Computed properties of Ta4NbC5 (C2/m)

The starting structure is that of TaC (Fm-3m), with 1/5 of the Ta replaced by Nb in one ordered arrangement.

Structure relaxed by PBEsol in the program GPAW. Relaxed separately: the machine-learned potential PET-OMAD-S.

Computing times, on virtual CPUs of a shared server
Method | k-points | One run
PBEsol (GPAW) | 10×10×10 | 7.5 min on 8 CPUs
PET-OMAD-S | n/a | under 1 s on 1 CPU
One run is the wall time to compute the 10-atom cell from scratch, at fixed geometry with those k-points, plus any analysis of its bands, orbitals and charges, which differs between methods.

The density of states is a broadened average over interpolated bands, and can be 20% or more from the value at the Fermi level itself. The formation energy's elemental references include diamond-cubic C.

The crystal is monoclinic (C2/m). Its primitive cell in extended XYZ format, in Å:
10
Lattice="0 -3.1398 0 -5.2134 1.5699 0.0002 -1.4215 1.5699 -6.6997" pbc="T T T"
C -1.883 0 -4.029
C 0 0 0
C -4.752 0 -2.671
C -4.27 1.57 -5.372
C -2.365 -1.57 -1.327
Nb -3.317 1.57 -3.35
Ta -3.793 0 -0.687
Ta -2.842 0 -6.012
Ta -0.964 0 -2.022
Ta -5.671 0 -4.678

At 0 K, PET-OMAD-S finds no imaginary vibration in a supercell of 80 atoms.

Formation energy (eV/atom): PBEsol gives −0.672, PET-OMAD-S gives −0.681
Volume per atom (Å³): PBEsol gives 10.97, PET-OMAD-S gives 10.96
Bulk modulus (GPa): PET-OMAD-S gives 301
Density of states at E_F (states/eV per atom): PBEsol gives 0.32

It has no band gap in PBEsol.